Relaxed structures: K2AlF5

In K2AlF5, a fraction x of the K atoms was replaced by Ag. Every composition used one cell of 8 atoms with 2 of these sites, and the atoms and the lattice relaxed.

K2AlF5 (P4/mmm), relaxed in PBEsol (VASP):
{"group": "P4/mmm", "cell": {"a": 5.905, "c": 3.701}, "sites": [["Al", "1a", 0, 0, 0], ["F", "1b", 0, 0, 0.5], ["F", "4j", 0.2151, 0.2151, 0], ["K", "2e", 0, 0.5, 0.5]]}
